Crystal record: Fe13Co2 (C2/m)

The starting structure is a calculated one from the Alexandria database (agm003286122).

Structure relaxed by r2SCAN in our DFT code. Also run on that structure: the hybrid HSE06 (our DFT code). Relaxed separately: PBEsol (our DFT code) and the machine-learned potential PET-OMat-S.

Computing times, on virtual CPUs of a shared AMD EPYC server
Method | k-points | One run
r2SCAN (our DFT code) | 9×9×5 | 5.5 min on 6 CPUs
r2SCAN (VASP) | 9×9×5 | not given
PBEsol (our DFT code) | 9×9×5 | 3.7 min on 2 CPUs
r2SCAN (our DFT code, second run) | 9×9×5 | 91 s on 4 CPUs
HSE06 (our DFT code) | 9×9×5 | 4.8 min on 16 CPUs
PET-OMat-S | n/a | under 1 s on 1 CPU
One run is the wall time to compute the 15-atom cell from scratch, at fixed geometry with those k-points, plus any analysis of its bands, orbitals and charges, which differs between methods.

r2SCAN tends to overstate a metal's moments. HSE06 tends to make a metal's bands too wide and its moments too large, so a GGA is often nearer to measurement. The density of states is a broadened average over interpolated bands, and can be 20% or more from the value at the Fermi level itself. The spins were started parallel, and another order may lie lower.

Property | r2SCAN | HSE06 | PBEsol | PET-OMat-S
Formation energy (eV/atom) | −0.069 | n/a | −0.003 | −0.018
Spin moment per atom (μB) | 2.52 | 2.69 | 2.24 | n/a
Volume per atom (Å³) | 11.58 | n/a | 10.96 | 11.49
Bulk modulus (GPa) | n/a | n/a | n/a | 147
Density of states within 0.4 eV of E_F (states/eV per atom) | 0.61 | 0.43 | 0.85 | n/a

It has no band gap in r2SCAN, and the states at the Fermi level are mainly Fe d. It has none in HSE06 either.

At 0 K, PET-OMat-S finds no imaginary vibration in a supercell of 60 atoms.

data_Fe13Co2
_symmetry_space_group_name_H-M 'C2/m'
_symmetry_Int_Tables_number 12
_cell_length_a 12.088
_cell_length_b 4.036
_cell_length_c 7.404
_cell_angle_alpha 90
_cell_angle_beta 105.94
_cell_angle_gamma 90
loop_
_atom_site_label
_atom_site_fract_x
_atom_site_fract_y
_atom_site_fract_z
Fe1 0 0 0
Fe2 0.068 0 0.399
Fe3 0.1313 0 0.7981
Fe4 0.2676 0 0.605
Fe5 0.6682 0 0.001
Fe6 0.3981 0 0.399
Fe7 0.5311 0 0.1986
Co1 0.1998 0 0.1993